Relaxed structures: MgCr2O4

In MgCr2O4, a fraction x of the Mg atoms was replaced by Ca. Every composition used one cell of 14 atoms with 2 of these sites, and the atoms and the lattice relaxed.

CaCr2O4 (Fd-3m), spin-polarized, relaxed in PBEsol (VASP):
{"group": "Fd-3m", "origin": 2, "cell": {"a": 8.647}, "sites": [["Ca", "8a", 0.125, 0.125, 0.125], ["Cr", "16d", 0, 0, 0.5], ["O", "32e", 0.0197, 0.0197, 0.7303]]}
